Relaxed structures: Sc5Ga2Te

In Sc5Ga2Te, one Ga atom in 8 was replaced by Al, Si or Zn. All runs used one cell of 32 atoms, in which the atoms and the lattice relaxed.

Sc5Ga2Te (Fmmm), relaxed in PBEsol:
{"group": "Fmmm", "cell": {"a": 10.36, "b": 10.366, "c": 12.338}, "sites": [["Ga", "8g", 0.1393, 0, 0], ["Ga", "8h", 0, 0.14, 0.5], ["Sc", "8e", 0.25, 0.25, 0], ["Sc", "16m", 0, 0.1565, 0.1455], ["Sc", "16n", 0.1569, 0, 0.3549], ["Te", "8f", 0.25, 0.25, 0.25]]}

Sc5Ga2Te (Fmmm), relaxed in HSE06:
{"group": "Fmmm", "cell": {"a": 10.695, "b": 10.695, "c": 12.063}, "sites": [["Ga", "8g", 0.1503, 0, 0], ["Ga", "8h", 0, 0.1508, 0.5], ["Sc", "8e", 0.25, 0.25, 0], ["Sc", "16m", 0, 0.1507, 0.1431], ["Sc", "16n", 0.151, 0, 0.3573], ["Te", "8f", 0.25, 0.25, 0.25]]}

Al substituting for Ga in Sc5Ga2Te (Fmmm), 1 in 8, relaxed in PBEsol:
{"group": "Cmm2", "cell": {"a": 10.483, "b": 12.161, "c": 10.416}, "sites": [["Al", "2b", 0, 0.5, 0.8844], ["Ga", "2a", 0, 0, 0.1078], ["Ga", "2a", 0, 0, 0.3917], ["Ga", "2b", 0, 0.5, 0.6151], ["Ga", "4d", 0.1326, 0, 0.7505], ["Ga", "4d", 0.1529, 0.5, 0.2505], ["Sc", "4d", 0.2476, 0, 0.0006], ["Sc", "4d", 0.2481, 0, 0.4999], ["Sc", "4e", 0, 0.1505, 0.5915], ["Sc", "4e", 0, 0.1521, 0.9082], ["Sc", "4e", 0, 0.3614, 0.0973], ["Sc", "4e", 0, 0.3626, 0.4053], ["Sc", "8f", 0.1494, 0.1498, 0.25], ["Sc", "8f", 0.164, 0.3556, 0.7487], ["Te", "4c", 0.25, 0.25, 0.0008], ["Te", "4c", 0.25, 0.25, 0.4987]]}

Al substituting for Ga in Sc5Ga2Te (Fmmm), 1 in 8, relaxed in r2SCAN:
{"group": "Cmm2", "cell": {"a": 10.596, "b": 12.291, "c": 10.557}, "sites": [["Al", "2b", 0, 0.5, 0.8869], ["Ga", "2a", 0, 0, 0.1022], ["Ga", "2a", 0, 0, 0.3974], ["Ga", "2b", 0, 0.5, 0.6123], ["Ga", "4d", 0.1346, 0, 0.7504], ["Ga", "4d", 0.1526, 0.5, 0.2507], ["Sc", "4d", 0.2484, 0, 0.0009], ["Sc", "4d", 0.2486, 0, 0.4994], ["Sc", "4e", 0, 0.1494, 0.5941], ["Sc", "4e", 0, 0.151, 0.9056], ["Sc", "4e", 0, 0.3617, 0.0983], ["Sc", "4e", 0, 0.3627, 0.4038], ["Sc", "8f", 0.1491, 0.1456, 0.25], ["Sc", "8f", 0.1626, 0.3574, 0.7488], ["Te", "4c", 0.25, 0.25, 0.0009], ["Te", "4c", 0.25, 0.25, 0.4988]]}

Al substituting for Ga in Sc5Ga2Te (Fmmm), 1 in 8, relaxed in HSE06:
{"group": "Cmm2", "cell": {"a": 10.706, "b": 12.097, "c": 10.673}, "sites": [["Al", "2b", 0, 0.5, 0.8922], ["Ga", "2a", 0, 0, 0.0952], ["Ga", "2a", 0, 0, 0.4046], ["Ga", "2b", 0, 0.5, 0.6074], ["Ga", "4d", 0.1348, 0, 0.7501], ["Ga", "4d", 0.1566, 0.5, 0.2506], ["Sc", "4d", 0.249, 0, 0.0014], ["Sc", "4d", 0.2493, 0, 0.4988], ["Sc", "4e", 0, 0.1531, 0.5973], ["Sc", "4e", 0, 0.1545, 0.902], ["Sc", "4e", 0, 0.3621, 0.1008], ["Sc", "4e", 0, 0.3632, 0.4009], ["Sc", "8f", 0.146, 0.1448, 0.2501], ["Sc", "8f", 0.1617, 0.3597, 0.7491], ["Te", "4c", 0.25, 0.25, 0.0007], ["Te", "4c", 0.25, 0.25, 0.4994]]}

Si substituting for Ga in Sc5Ga2Te (Fmmm), 1 in 8, relaxed in PBEsol:
{"group": "Cmm2", "cell": {"a": 10.379, "b": 12.304, "c": 10.323}, "sites": [["Ga", "2a", 0, 0, 0.1145], ["Ga", "2a", 0, 0, 0.3862], ["Ga", "2b", 0, 0.5, 0.6115], ["Ga", "4d", 0.1354, 0.5, 0.2499], ["Ga", "4d", 0.1497, 0, 0.7498], ["Sc", "4d", 0.2453, 0.5, 0.9987], ["Sc", "4d", 0.2483, 0.5, 0.5003], ["Sc", "4e", 0, 0.1379, 0.9068], ["Sc", "4e", 0, 0.1398, 0.5938], ["Sc", "4e", 0, 0.3531, 0.4099], ["Sc", "4e", 0, 0.3544, 0.0852], ["Sc", "8f", 0.1491, 0.3506, 0.7527], ["Sc", "8f", 0.1596, 0.1452, 0.2497], ["Si", "2b", 0, 0.5, 0.8879], ["Te", "4c", 0.25, 0.25, 0.5016], ["Te", "4c", 0.25, 0.25, 0.9992]]}

Si substituting for Ga in Sc5Ga2Te (Fmmm), 1 in 8, relaxed in r2SCAN:
{"group": "Cmm2", "cell": {"a": 10.498, "b": 12.427, "c": 10.466}, "sites": [["Ga", "2a", 0, 0, 0.1104], ["Ga", "2a", 0, 0, 0.39], ["Ga", "2b", 0, 0.5, 0.6053], ["Ga", "4d", 0.1374, 0.5, 0.2499], ["Ga", "4d", 0.1513, 0, 0.7499], ["Sc", "4d", 0.246, 0.5, 0.9987], ["Sc", "4d", 0.2486, 0.5, 0.5007], ["Sc", "4e", 0, 0.1373, 0.9048], ["Sc", "4e", 0, 0.1389, 0.5958], ["Sc", "4e", 0, 0.3535, 0.4069], ["Sc", "4e", 0, 0.3544, 0.0885], ["Sc", "8f", 0.1482, 0.3538, 0.7528], ["Sc", "8f", 0.1588, 0.1427, 0.2495], ["Si", "2b", 0, 0.5, 0.8939], ["Te", "4c", 0.25, 0.25, 0.5017], ["Te", "4c", 0.25, 0.25, 0.9987]]}

Si substituting for Ga in Sc5Ga2Te (Fmmm), 1 in 8, relaxed in HSE06:
{"group": "Cmm2", "cell": {"a": 10.587, "b": 12.274, "c": 10.551}, "sites": [["Ga", "2a", 0, 0, 0.1063], ["Ga", "2a", 0, 0, 0.3935], ["Ga", "2b", 0, 0.5, 0.6016], ["Ga", "4d", 0.1377, 0.5, 0.2494], ["Ga", "4d", 0.1579, 0, 0.7498], ["Sc", "4d", 0.2463, 0.5, 0.9987], ["Sc", "4d", 0.2486, 0.5, 0.5006], ["Sc", "4e", 0, 0.1354, 0.9016], ["Sc", "4e", 0, 0.1367, 0.5986], ["Sc", "4e", 0, 0.3514, 0.4053], ["Sc", "4e", 0, 0.3515, 0.0893], ["Sc", "8f", 0.1443, 0.3521, 0.7541], ["Sc", "8f", 0.1583, 0.1411, 0.2493], ["Si", "2b", 0, 0.5, 0.8978], ["Te", "4c", 0.25, 0.25, 0.5016], ["Te", "4c", 0.25, 0.25, 0.9986]]}

Zn substituting for Ga in Sc5Ga2Te (Fmmm), 1 in 8, relaxed in PBEsol:
{"group": "Cmm2", "cell": {"a": 10.498, "b": 12.185, "c": 10.337}, "sites": [["Ga", "2a", 0, 0, 0.1134], ["Ga", "2a", 0, 0, 0.3866], ["Ga", "2b", 0, 0.5, 0.6152], ["Ga", "4d", 0.1324, 0, 0.7504], ["Ga", "4d", 0.156, 0.5, 0.2498], ["Sc", "4d", 0.2466, 0, 0.0001], ["Sc", "4d", 0.2481, 0, 0.5004], ["Sc", "4e", 0, 0.1495, 0.5888], ["Sc", "4e", 0, 0.151, 0.912], ["Sc", "4e", 0, 0.3636, 0.4045], ["Sc", "4e", 0, 0.3657, 0.0941], ["Sc", "8f", 0.1473, 0.1535, 0.2498], ["Sc", "8f", 0.1609, 0.3567, 0.7505], ["Te", "4c", 0.25, 0.25, 0.0007], ["Te", "4c", 0.25, 0.25, 0.4998], ["Zn", "2b", 0, 0.5, 0.8818]]}

Zn substituting for Ga in Sc5Ga2Te (Fmmm), 1 in 8, relaxed in r2SCAN:
{"group": "Cmm2", "cell": {"a": 10.619, "b": 12.302, "c": 10.475}, "sites": [["Ga", "2a", 0, 0, 0.1082], ["Ga", "2a", 0, 0, 0.3918], ["Ga", "2b", 0, 0.5, 0.6124], ["Ga", "4d", 0.1353, 0, 0.7501], ["Ga", "4d", 0.1563, 0.5, 0.2495], ["Sc", "4d", 0.247, 0, 0.0006], ["Sc", "4d", 0.2486, 0, 0.4996], ["Sc", "4e", 0, 0.1482, 0.5912], ["Sc", "4e", 0, 0.1494, 0.9093], ["Sc", "4e", 0, 0.3641, 0.4028], ["Sc", "4e", 0, 0.3656, 0.0956], ["Sc", "8f", 0.1469, 0.1501, 0.25], ["Sc", "8f", 0.1595, 0.3584, 0.7507], ["Te", "4c", 0.25, 0.25, 0.0009], ["Te", "4c", 0.25, 0.25, 0.4999], ["Zn", "2b", 0, 0.5, 0.8854]]}

Zn substituting for Ga in Sc5Ga2Te (Fmmm), 1 in 8, relaxed in HSE06:
{"group": "Cmm2", "cell": {"a": 10.811, "b": 11.848, "c": 10.759}, "sites": [["Ga", "2a", 0, 0, 0.0991], ["Ga", "2a", 0, 0, 0.4012], ["Ga", "2b", 0, 0.5, 0.6021], ["Ga", "4d", 0.1508, 0, 0.7501], ["Ga", "4d", 0.1523, 0.5, 0.2493], ["Sc", "4d", 0.2485, 0, 0.0008], ["Sc", "4d", 0.2496, 0, 0.4994], ["Sc", "4e", 0, 0.1436, 0.5993], ["Sc", "4e", 0, 0.1441, 0.9011], ["Sc", "4e", 0, 0.3582, 0.4007], ["Sc", "4e", 0, 0.359, 0.0981], ["Sc", "8f", 0.1495, 0.1437, 0.25], ["Sc", "8f", 0.1512, 0.3564, 0.7503], ["Te", "4c", 0.25, 0.25, 0.0005], ["Te", "4c", 0.25, 0.25, 0.4999], ["Zn", "2b", 0, 0.5, 0.8976]]}
